Relaxed structures: FePtPdNi

In FePtPdNi, every Pt atom was replaced by Co or Rh. Each began in the structure of FePtPdNi, and the atoms and the lattice relaxed within its symmetry.

FeRhPdNi (Pmmm), spin-polarized, relaxed in PBE (SIESTA):
{"group": "Pmmm", "cell": {"a": 3.631, "b": 3.782, "c": 3.879}, "sites": [["Fe", "1a", 0, 0, 0], ["Ni", "1g", 0, 0.5, 0.5], ["Pd", "1d", 0.5, 0, 0.5], ["Rh", "1f", 0.5, 0.5, 0]]}

FeCoPdNi (Pmmm), held on the lattice of FePtPdNi, spin-polarized, relaxed in PBEsol (VASP):
{"group": "Pmmm", "cell": {"a": 3.623, "b": 3.786, "c": 3.806}, "sites": [["Co", "1f", 0.5, 0.5, 0], ["Fe", "1a", 0, 0, 0], ["Ni", "1g", 0, 0.5, 0.5], ["Pd", "1d", 0.5, 0, 0.5]]}

FeCoPdNi (Pmmm), held on the lattice of FePtPdNi, spin-polarized, relaxed in PBE (SIESTA):
{"group": "Pmmm", "cell": {"a": 3.686, "b": 3.847, "c": 3.865}, "sites": [["Co", "1f", 0.5, 0.5, 0], ["Fe", "1a", 0, 0, 0], ["Ni", "1g", 0, 0.5, 0.5], ["Pd", "1d", 0.5, 0, 0.5]]}
